Relaxed structures: VPd6In

In VPd6In, one V atom in 4 was replaced by Ti or Mo. All runs used one cell of 32 atoms, in which the atoms and the lattice relaxed.

VPd6In (P4/mmm), spin-polarized, relaxed in TM (VASP) (doubtful):
{"group": "P4/mmm", "cell": {"a": 3.911, "c": 7.837}, "sites": [["In", "1b", 0, 0, 0.5], ["Pd", "1c", 0.5, 0.5, 0], ["Pd", "1d", 0.5, 0.5, 0.5], ["Pd", "4i", 0, 0.5, 0.237], ["V", "1a", 0, 0, 0]]}

Ti substituting for V in VPd6In (P4/mmm), 1 in 4, spin-polarized, relaxed in r2SCAN (VASP) (doubtful):
{"group": "I4/mmm", "cell": {"a": 7.879, "c": 15.792}, "sites": [["In", "4d", 0, 0.5, 0.25], ["In", "4e", 0, 0, 0.2492], ["Pd", "8f", 0.25, 0.25, 0.25], ["Pd", "8h", 0.2481, 0.2481, 0.5], ["Pd", "16n", 0, 0.2487, 0.3812], ["Pd", "16n", 0, 0.2506, 0.1187], ["Ti", "2a", 0, 0, 0], ["V", "2b", 0, 0, 0.5], ["V", "4c", 0, 0.5, 0]]}

Ti substituting for V in VPd6In (P4/mmm), 1 in 4, spin-polarized, relaxed in PBEsol (VASP):
{"group": "I4/mmm", "cell": {"a": 7.806, "c": 15.611}, "sites": [["In", "4d", 0, 0.5, 0.25], ["In", "4e", 0, 0, 0.2491], ["Pd", "8f", 0.25, 0.25, 0.25], ["Pd", "8h", 0.2481, 0.2481, 0.5], ["Pd", "16n", 0, 0.2495, 0.3822], ["Pd", "16n", 0, 0.252, 0.1178], ["Ti", "2a", 0, 0, 0], ["V", "2b", 0, 0, 0.5], ["V", "4c", 0, 0.5, 0]]}

Ti substituting for V in VPd6In (P4/mmm), 1 in 4, spin-polarized, relaxed in TM (VASP):
{"group": "I4/mmm", "cell": {"a": 7.836, "c": 15.675}, "sites": [["In", "4d", 0, 0.5, 0.25], ["In", "4e", 0, 0, 0.249], ["Pd", "8f", 0.25, 0.25, 0.25], ["Pd", "8h", 0.248, 0.248, 0.5], ["Pd", "16n", 0, 0.249, 0.3812], ["Pd", "16n", 0, 0.2515, 0.1187], ["Ti", "2a", 0, 0, 0], ["V", "2b", 0, 0, 0.5], ["V", "4c", 0, 0.5, 0]]}

Mo substituting for V in VPd6In (P4/mmm), 1 in 4, spin-polarized, relaxed in r2SCAN (VASP):
{"group": "I4/mmm", "cell": {"a": 7.881, "c": 15.825}, "sites": [["In", "4d", 0, 0.5, 0.25], ["In", "4e", 0, 0, 0.2521], ["Mo", "2a", 0, 0, 0], ["Pd", "8f", 0.25, 0.25, 0.25], ["Pd", "8h", 0.2461, 0.2461, 0], ["Pd", "16n", 0, 0.2493, 0.12], ["Pd", "16n", 0, 0.2503, 0.3819], ["V", "2b", 0, 0, 0.5], ["V", "4c", 0, 0.5, 0]]}

Mo substituting for V in VPd6In (P4/mmm), 1 in 4, spin-polarized, relaxed in PBEsol (VASP):
{"group": "I4/mmm", "cell": {"a": 7.801, "c": 15.657}, "sites": [["In", "4d", 0, 0.5, 0.25], ["In", "4e", 0, 0, 0.2508], ["Mo", "2a", 0, 0, 0], ["Pd", "8f", 0.25, 0.25, 0.25], ["Pd", "8h", 0.2488, 0.2488, 0], ["Pd", "16n", 0, 0.2496, 0.3828], ["Pd", "16n", 0, 0.2508, 0.1186], ["V", "2b", 0, 0, 0.5], ["V", "4c", 0, 0.5, 0]]}

Mo substituting for V in VPd6In (P4/mmm), 1 in 4, spin-polarized, relaxed in TM (VASP):
{"group": "I4/mmm", "cell": {"a": 7.837, "c": 15.714}, "sites": [["In", "4d", 0, 0.5, 0.25], ["In", "4e", 0, 0, 0.2513], ["Mo", "2a", 0, 0, 0], ["Pd", "8f", 0.25, 0.25, 0.25], ["Pd", "8h", 0.2478, 0.2478, 0], ["Pd", "16n", 0, 0.2501, 0.3816], ["Pd", "16n", 0, 0.2501, 0.1198], ["V", "2b", 0, 0, 0.5], ["V", "4c", 0, 0.5, 0]]}
